Monoclinic InGa3Al4N2Sb6 from first principles

This crystal was derived from In2Al2NP3 (P3m1; itself made from InP by substitution) by replacing 75% of the In by Ga in an ordered pattern, then replacing P by Sb.

Structure relaxed by r2SCAN in the program VASP. Also run on that structure: the hybrid HSE06 (VASP). Relaxed separately: PBEsol (VASP).

Computing times, on virtual CPUs of a shared Intel Xeon server
Method | k-points | One run
r2SCAN (VASP) | 6×4×6 | 5.7 min on 16 CPUs
PBEsol (VASP) | 6×4×6 | 4.2 min on 12 CPUs
HSE06 (VASP) | 3×2×3 | 14 min on 16 CPUs
HSE12s (VASP) | 3×2×3 | 10 min on 16 CPUs
One run is the wall time to compute the 16-atom cell from scratch, at fixed geometry with those k-points, plus any analysis of its bands, orbitals and charges, which differs between methods.

An atom moved by 1.5 Å as the cell relaxed, so its bonds may not be those that it was built with. Spin-orbit coupling is left out of the properties listed below, though the crystal holds Sb.

The crystal is monoclinic (Cm). Its primitive cell in POSCAR format:
InGa3Al4N2Sb6
1.0
0 -4.2451 0
-1.5196 0 7.4256
-11.7356 2.1226 -7.8226
N Al Sb Ga In
2 4 6 3 1
Direct
0.902 0.2776 0.804
0.4098 0.5452 0.8196
0.1285 0.7947 0.2569
0.6139 0.276 0.2278
0.7571 0.1458 0.5142
0.2614 0.6385 0.5228
0.2906 0.0194 0.5812
0.798 0.5251 0.596
0.0284 0.6586 0.0569
0.5088 0.0959 0.0177
0.6562 0.0136 0.3124
0.1564 0.496 0.3127
0.3872 0.2643 0.7745
0.892 0.5183 0.7841
0.4812 0.714 0.9625
0.9784 0.2671 0.9567

Al has 4 Sb at 2.61 to 2.76 Å; In has 1 N at 2.18 and 3 Sb at 2.77 to 2.79 Å.

Property | r2SCAN | HSE06 | PBEsol
Band gap (eV) | 0.00 | 0.26 | 0.00
Formation energy (eV/atom) | −0.064 | n/a | 0.033
Volume per atom (Å³) | 26.28 | n/a | 26.01

It has no band gap in r2SCAN.

At 0 K, the machine-learned potential SevenNet-0 finds a vibration that is very soft or unstable.